Relaxed structures: Ba2CuAsO

In Ba2CuAsO, a fraction x of the Ba atoms was replaced by Sr. Every composition used one cell of 10 atoms with 4 of these sites, and the atoms and the lattice relaxed.

Ba2CuAsO (P21/m), relaxed in PBEsol (our DFT code):
{"group": "P2_1/m", "cell": {"a": 6.891, "b": 4.163, "c": 8.699, "beta": 107.94}, "sites": [["As", "2e", 0.343, 0.25, 0.702], ["Ba", "2e", 0.2037, 0.75, 0.3852], ["Ba", "2e", 0.2221, 0.75, 0.9675], ["Cu", "2e", 0.47, 0.25, 0.2487], ["O", "2e", 0.1658, 0.25, 0.1644]]}

Ba2CuAsO (P21/m), relaxed in r2SCAN (our DFT code):
{"group": "P2_1/m", "cell": {"a": 6.972, "b": 4.205, "c": 8.833, "beta": 108.14}, "sites": [["As", "2e", 0.3426, 0.25, 0.7032], ["Ba", "2e", 0.2043, 0.75, 0.3849], ["Ba", "2e", 0.2212, 0.75, 0.9677], ["Cu", "2e", 0.4724, 0.25, 0.2486], ["O", "2e", 0.1676, 0.25, 0.165]]}

Ba2CuAsO (P21/m), relaxed in SOGGA11 (VASP):
{"group": "P2_1/m", "cell": {"a": 7.126, "b": 4.279, "c": 8.905, "beta": 107.91}, "sites": [["As", "2e", 0.3611, 0.25, 0.7071], ["Ba", "2e", 0.2079, 0.75, 0.393], ["Ba", "2e", 0.2159, 0.75, 0.9582], ["Cu", "2e", 0.4532, 0.25, 0.2439], ["O", "2e", 0.1564, 0.25, 0.167]]}

Ba2CuAsO (P21/m), relaxed in r2SCAN+rVV10 (our DFT code):
{"group": "P2_1/m", "cell": {"a": 6.925, "b": 4.188, "c": 8.772, "beta": 108.06}, "sites": [["As", "2e", 0.3411, 0.25, 0.7023], ["Ba", "2e", 0.2024, 0.75, 0.3846], ["Ba", "2e", 0.2221, 0.75, 0.9682], ["Cu", "2e", 0.4728, 0.25, 0.2493], ["O", "2e", 0.1676, 0.25, 0.1647]]}

Ba3SrCu2As2O2 (Pm), relaxed in PBEsol (our DFT code):
{"group": "Pm", "cell": {"a": 6.833, "b": 4.125, "c": 8.574, "beta": 107.95}, "sites": [["As", "1a", 0.3353, 0, 0.6911], ["As", "1b", 0.6572, 0.5, 0.2985], ["Ba", "1a", 0.7776, 0, 0.0345], ["Ba", "1a", 0.802, 0, 0.6127], ["Ba", "1b", 0.2233, 0.5, 0.967], ["Cu", "1a", 0.4686, 0, 0.2539], ["Cu", "1b", 0.5274, 0.5, 0.7443], ["O", "1a", 0.1642, 0, 0.1773], ["O", "1b", 0.8339, 0.5, 0.8366], ["Sr", "1b", 0.2104, 0.5, 0.3841]]}

Ba3SrCu2As2O2 (Pm), relaxed in r2SCAN (our DFT code):
{"group": "Pm", "cell": {"a": 6.916, "b": 4.163, "c": 8.693, "beta": 108.11}, "sites": [["As", "1a", 0.3354, 0, 0.6919], ["As", "1b", 0.6566, 0.5, 0.2971], ["Ba", "1a", 0.7788, 0, 0.0348], ["Ba", "1a", 0.8014, 0, 0.6126], ["Ba", "1b", 0.2222, 0.5, 0.9669], ["Cu", "1a", 0.4704, 0, 0.2536], ["Cu", "1b", 0.5251, 0.5, 0.7442], ["O", "1a", 0.166, 0, 0.1789], ["O", "1b", 0.8325, 0.5, 0.8359], ["Sr", "1b", 0.2115, 0.5, 0.3839]]}

Ba3SrCu2As2O2 (Pm), relaxed in SOGGA11 (VASP):
{"group": "Pm", "cell": {"a": 7.038, "b": 4.25, "c": 8.828, "beta": 108.1}, "sites": [["As", "1a", 0.351, 0, 0.6971], ["As", "1b", 0.6422, 0.5, 0.2941], ["Ba", "1a", 0.7836, 0, 0.043], ["Ba", "1a", 0.7992, 0, 0.6052], ["Ba", "1b", 0.2171, 0.5, 0.9576], ["Cu", "1a", 0.4539, 0, 0.2491], ["Cu", "1b", 0.5437, 0.5, 0.7497], ["O", "1a", 0.1547, 0, 0.1773], ["O", "1b", 0.8438, 0.5, 0.8347], ["Sr", "1b", 0.2108, 0.5, 0.3922]]}

Ba3SrCu2As2O2 (Pm), relaxed in r2SCAN+rVV10 (our DFT code):
{"group": "Pm", "cell": {"a": 6.865, "b": 4.148, "c": 8.639, "beta": 108.02}, "sites": [["As", "1a", 0.3339, 0, 0.6907], ["As", "1b", 0.659, 0.5, 0.2982], ["Ba", "1a", 0.7776, 0, 0.0338], ["Ba", "1a", 0.8032, 0, 0.6133], ["Ba", "1b", 0.2233, 0.5, 0.9678], ["Cu", "1a", 0.4711, 0, 0.2547], ["Cu", "1b", 0.5247, 0.5, 0.7434], ["O", "1a", 0.1659, 0, 0.1784], ["O", "1b", 0.8325, 0.5, 0.8363], ["Sr", "1b", 0.2087, 0.5, 0.3834]]}

BaSrCuAsO (Pm), relaxed in PBEsol (our DFT code):
{"group": "Pm", "cell": {"a": 6.74, "b": 4.079, "c": 8.477, "beta": 107.95}, "sites": [["As", "1a", 0.3319, 0, 0.7102], ["As", "1b", 0.6668, 0.5, 0.3095], ["Ba", "1a", 0.7751, 0, 0.0309], ["Ba", "1b", 0.2019, 0.5, 0.3872], ["Cu", "1a", 0.4739, 0, 0.2496], ["Cu", "1b", 0.5281, 0.5, 0.7509], ["O", "1a", 0.1673, 0, 0.1507], ["O", "1b", 0.8412, 0.5, 0.8248], ["Sr", "1a", 0.7977, 0, 0.6195], ["Sr", "1b", 0.2161, 0.5, 0.9668]]}

BaSrCuAsO (Pm), relaxed in r2SCAN (our DFT code):
{"group": "Pm", "cell": {"a": 6.811, "b": 4.117, "c": 8.586, "beta": 108.11}, "sites": [["As", "1a", 0.332, 0, 0.7112], ["As", "1b", 0.6662, 0.5, 0.3089], ["Ba", "1a", 0.7761, 0, 0.0308], ["Ba", "1b", 0.202, 0.5, 0.3871], ["Cu", "1a", 0.4758, 0, 0.2499], ["Cu", "1b", 0.5261, 0.5, 0.7513], ["O", "1a", 0.1688, 0, 0.1501], ["O", "1b", 0.8399, 0.5, 0.824], ["Sr", "1a", 0.7975, 0, 0.6199], ["Sr", "1b", 0.2155, 0.5, 0.9668]]}

BaSrCuAsO (Pm), relaxed in SOGGA11 (VASP):
{"group": "Pm", "cell": {"a": 6.94, "b": 4.209, "c": 8.74, "beta": 108.02}, "sites": [["As", "1a", 0.3438, 0, 0.7114], ["As", "1b", 0.6534, 0.5, 0.3042], ["Ba", "1a", 0.7815, 0, 0.0366], ["Ba", "1b", 0.2009, 0.5, 0.3943], ["Cu", "1a", 0.4617, 0, 0.247], ["Cu", "1b", 0.5411, 0.5, 0.7538], ["O", "1a", 0.1592, 0, 0.1522], ["O", "1b", 0.8449, 0.5, 0.8259], ["Sr", "1a", 0.7974, 0, 0.6129], ["Sr", "1b", 0.2162, 0.5, 0.9618]]}

BaSrCuAsO (Pm), relaxed in r2SCAN+rVV10 (our DFT code):
{"group": "Pm", "cell": {"a": 6.775, "b": 4.101, "c": 8.528, "beta": 108.04}, "sites": [["As", "1a", 0.3307, 0, 0.7108], ["As", "1b", 0.6671, 0.5, 0.3096], ["Ba", "1a", 0.7754, 0, 0.0305], ["Ba", "1b", 0.2007, 0.5, 0.3866], ["Cu", "1a", 0.4758, 0, 0.2503], ["Cu", "1b", 0.5262, 0.5, 0.7507], ["O", "1a", 0.1688, 0, 0.1502], ["O", "1b", 0.8401, 0.5, 0.8242], ["Sr", "1a", 0.7988, 0, 0.62], ["Sr", "1b", 0.2163, 0.5, 0.9671]]}

BaSr3Cu2As2O2 (Pm), relaxed in PBEsol (our DFT code):
{"group": "Pm", "cell": {"a": 6.664, "b": 4.05, "c": 8.332, "beta": 107.82}, "sites": [["As", "1a", 0.3248, 0, 0.6987], ["As", "1b", 0.6681, 0.5, 0.3106], ["Ba", "1a", 0.773, 0, 0.031], ["Cu", "1a", 0.4734, 0, 0.2565], ["Cu", "1b", 0.5258, 0.5, 0.7422], ["O", "1a", 0.1651, 0, 0.1648], ["O", "1b", 0.8427, 0.5, 0.8257], ["Sr", "1a", 0.8046, 0, 0.6175], ["Sr", "1b", 0.2039, 0.5, 0.3852], ["Sr", "1b", 0.2185, 0.5, 0.9677]]}

BaSr3Cu2As2O2 (Pm), relaxed in r2SCAN (our DFT code):
{"group": "Pm", "cell": {"a": 6.732, "b": 4.085, "c": 8.43, "beta": 107.97}, "sites": [["As", "1a", 0.3247, 0, 0.6993], ["As", "1b", 0.6674, 0.5, 0.3097], ["Ba", "1a", 0.7741, 0, 0.0313], ["Cu", "1a", 0.4753, 0, 0.2566], ["Cu", "1b", 0.5236, 0.5, 0.7426], ["O", "1a", 0.1668, 0, 0.1652], ["O", "1b", 0.8415, 0.5, 0.8248], ["Sr", "1a", 0.804, 0, 0.6176], ["Sr", "1b", 0.2048, 0.5, 0.3851], ["Sr", "1b", 0.2178, 0.5, 0.9677]]}

BaSr3Cu2As2O2 (Pm), relaxed in SOGGA11 (VASP):
{"group": "Pm", "cell": {"a": 6.865, "b": 4.182, "c": 8.633, "beta": 107.98}, "sites": [["As", "1a", 0.335, 0, 0.7022], ["As", "1b", 0.6576, 0.5, 0.3049], ["Ba", "1a", 0.7802, 0, 0.0362], ["Cu", "1a", 0.4636, 0, 0.2522], ["Cu", "1b", 0.5365, 0.5, 0.7472], ["O", "1a", 0.1585, 0, 0.1632], ["O", "1b", 0.8445, 0.5, 0.8275], ["Sr", "1a", 0.8044, 0, 0.6114], ["Sr", "1b", 0.2022, 0.5, 0.3927], ["Sr", "1b", 0.2174, 0.5, 0.9626]]}

BaSr3Cu2As2O2 (Pm), relaxed in r2SCAN+rVV10 (our DFT code):
{"group": "Pm", "cell": {"a": 6.695, "b": 4.07, "c": 8.375, "beta": 107.85}, "sites": [["As", "1a", 0.3237, 0, 0.6987], ["As", "1b", 0.6685, 0.5, 0.3106], ["Ba", "1a", 0.7733, 0, 0.0307], ["Cu", "1a", 0.4753, 0, 0.2573], ["Cu", "1b", 0.5239, 0.5, 0.7418], ["O", "1a", 0.1667, 0, 0.165], ["O", "1b", 0.8417, 0.5, 0.825], ["Sr", "1a", 0.8054, 0, 0.6179], ["Sr", "1b", 0.2029, 0.5, 0.3847], ["Sr", "1b", 0.2187, 0.5, 0.9683]]}

Sr2CuAsO (P21/m), relaxed in PBEsol (our DFT code):
{"group": "P2_1/m", "cell": {"a": 6.584, "b": 4.015, "c": 8.203, "beta": 107.84}, "sites": [["As", "2e", 0.3257, 0.25, 0.7014], ["Cu", "2e", 0.4741, 0.25, 0.2506], ["O", "2e", 0.1585, 0.25, 0.1651], ["Sr", "2e", 0.1991, 0.75, 0.3832], ["Sr", "2e", 0.2202, 0.75, 0.9705]]}

Sr2CuAsO (P21/m), relaxed in r2SCAN (our DFT code):
{"group": "P2_1/m", "cell": {"a": 6.642, "b": 4.048, "c": 8.291, "beta": 107.97}, "sites": [["As", "2e", 0.326, 0.25, 0.702], ["Cu", "2e", 0.4762, 0.25, 0.2505], ["O", "2e", 0.1596, 0.25, 0.1649], ["Sr", "2e", 0.1993, 0.75, 0.3828], ["Sr", "2e", 0.2197, 0.75, 0.9706]]}

Sr2CuAsO (P21/m), relaxed in SOGGA11 (VASP):
{"group": "P2_1/m", "cell": {"a": 6.805, "b": 4.149, "c": 8.522, "beta": 107.97}, "sites": [["As", "2e", 0.336, 0.25, 0.7041], ["Cu", "2e", 0.4635, 0.25, 0.2488], ["O", "2e", 0.155, 0.25, 0.1653], ["Sr", "2e", 0.1968, 0.75, 0.3888], ["Sr", "2e", 0.2185, 0.75, 0.9651]]}

Sr2CuAsO (P21/m), relaxed in r2SCAN+rVV10 (our DFT code):
{"group": "P2_1/m", "cell": {"a": 6.611, "b": 4.033, "c": 8.235, "beta": 107.87}, "sites": [["As", "2e", 0.3253, 0.25, 0.7016], ["Cu", "2e", 0.4759, 0.25, 0.251], ["O", "2e", 0.1594, 0.25, 0.1649], ["Sr", "2e", 0.1983, 0.75, 0.3827], ["Sr", "2e", 0.2202, 0.75, 0.9709]]}
